VAl2W3 (P4/mmm)

VAl2W3 was derived from TaNb2W3 (P4/mmm) by replacing Ta by Mo, then replacing Mo by V, then replacing Nb by Al.

How was it computed?
The geometry is from r2SCAN (500 eV cutoff) under symmetry constraints. Values from the hybrid HSE06 and PBEsol follow a separate relaxation.

Computing times, on virtual CPUs of a shared AMD EPYC server
Method | k-points | One run
r2SCAN | 11×11×4 | 33 s on 1 CPU
PBEsol | 11×11×4 | 21 s on 1 CPU
r2SCAN+SOC | 11×11×4 | 62 s on 1 CPU
HSE06 | 9×9×3 | 39 s on 2 CPUs
PBEsol+DMFT (w2dynamics) | 14×14×6 | not given
One run is the wall time to compute the 6-atom cell from scratch, at fixed geometry with those k-points, plus any analysis of its bands, orbitals and charges, which differs between methods. DMFT's k-points and times are for primitive cells, which can have fewer atoms, and one run covers its bands and all the iterations of its loop.

A machine-learned potential finds that this structure, once disturbed, distorts and gains at least 33 meV per atom. HSE06 tends to make a metal's bands too wide and its moments too large, so a GGA is often nearer to measurement. The density of states is a broadened average over interpolated bands, and can be 20% or more from the value at the Fermi level itself.

Where are the atoms?
{"space_group": "P4/mmm (No. 123)", "abc_angstrom": [3.271, 3.271, 8.365], "angles": [90, 90, 90], "sites": [["Al", "2g", 0, 0, 0.3336], ["V", "1a", 0, 0, 0], ["W", "1d", 0.5, 0.5, 0.5], ["W", "2h", 0.5, 0.5, 0.1646]]}

What does the calculation predict?
Property | r2SCAN | HSE06 | PBEsol
Formation energy (eV/atom) | 0.106 | 0.132 | 0.120
Volume per atom (Å³) | 14.92 | 14.84 | 14.74
Bulk modulus (GPa) | n/a | 222 | 220
Density of states at E_F (states/eV per atom) | 0.67 | 0.57 | 0.72
Shear modulus (GPa) | n/a | n/a | 69
Highest phonon at Γ (cm⁻¹) | 351 | 360 | 345

It has no band gap in r2SCAN, and the states at the Fermi level are mainly W d. It has none in HSE06 either. Dynamical mean-field theory (PBEsol+DMFT in w2dynamics; U = 4.9 eV and J = 0.64 eV on V d) describes the paramagnet at 600 K. Such results depend on U and J. The paramagnet is a Fermi liquid. It has a mass enhancement of 1.0 and no large unscreened d moment.

What is known of its stability?
At 0 K, r2SCAN finds no imaginary vibration at the zone centre, though the machine-learned potential MACE-MPA-0 finds it unstable, with imaginary vibration in a supercell of 24 atoms (down to 89i cm⁻¹). In r2SCAN it is unstable against its elements.